Relaxed structures: CoB4

Films of CoB4 with (010) faces were cut to different thicknesses. Each has the bulk's composition, and bare surfaces. The in-plane lattice was held at the bulk's, and all atoms relaxed.

The (010) surface of CoB4 (Pnnm), 5.3 Å film, relaxed in PBEsol (VASP):
10
Lattice="2.9321 0 0 0 4.5379 0 0 0 17.6846" pbc="T T F"
B 1.466 3.272 6.526
B 1.466 1.659 6.846
Co 0 4.495 7.519
B 1.466 3.001 8.248
B 1.466 1.187 8.455
B 0 3.456 9.229
B 0 0.732 9.436
Co 1.466 2.226 10.166
B 0 3.928 10.839
B 0 1.003 11.158

The (010) surface of CoB4 (Pnnm), 8.0 Å film, relaxed in PBEsol (VASP):
15
Lattice="2.9321 0 0 0 4.5379 0 0 0 20.3382" pbc="T T F"
B 1.466 3.277 6.534
B 1.466 1.636 6.874
Co 0 4.473 7.557
B 1.466 2.966 8.23
B 1.466 1.143 8.469
B 0 3.42 9.194
B 0 0.699 9.478
Co 1.466 2.269 10.169
B 0 3.839 10.86
B 0 1.117 11.145
B 1.466 3.394 11.869
B 1.466 1.572 12.108
Co 0 0.065 12.782
B 1.466 2.902 13.464
B 1.466 1.261 13.804

The (010) surface of CoB4 (Pnnm), 10.6 Å film, relaxed in PBEsol (VASP):
20
Lattice="2.9321 0 0 0 4.5379 0 0 0 22.9918" pbc="T T F"
B 1.466 3.257 6.539
B 1.466 1.633 6.892
Co 0 4.491 7.534
B 1.466 2.971 8.244
B 1.466 1.137 8.493
B 0 3.43 9.19
B 0 0.676 9.525
Co 1.466 2.273 10.182
B 0 3.911 10.823
B 0 1.18 11.178
B 1.466 3.449 11.813
B 1.466 1.642 12.169
Co 0 0.004 12.81
B 1.466 2.945 13.467
B 1.466 1.161 13.802
B 0 3.406 14.499
B 0 0.703 14.748
Co 1.466 2.222 15.458
B 0 3.901 16.1
B 0 0.988 16.452
